Relaxed structures: MnCo2Si

In MnCo2Si, every Si atom was replaced by Ga or Ge. Each began in the structure of MnCo2Si, and the atoms and the lattice relaxed within its symmetry.

MnCo2Ge (Fm-3m), spin-polarized, relaxed in PBEsol (GPAW):
{"group": "Fm-3m", "cell": {"a": 5.668}, "sites": [["Co", "8c", 0.25, 0.25, 0.25], ["Ge", "4b", 0, 0, 0.5], ["Mn", "4a", 0, 0, 0]]}

MnCo2Ge (Fm-3m), spin-polarized, relaxed in LDA (VASP):
{"group": "Fm-3m", "cell": {"a": 5.608}, "sites": [["Co", "8c", 0.25, 0.25, 0.25], ["Ge", "4b", 0, 0, 0.5], ["Mn", "4a", 0, 0, 0]]}

MnCo2Ge (Fm-3m), held on the lattice of MnCo2Si, spin-polarized, relaxed in PBEsol (GPAW):
{"group": "Fm-3m", "cell": {"a": 5.577}, "sites": [["Co", "8c", 0.25, 0.25, 0.25], ["Ge", "4b", 0, 0, 0.5], ["Mn", "4a", 0, 0, 0]]}
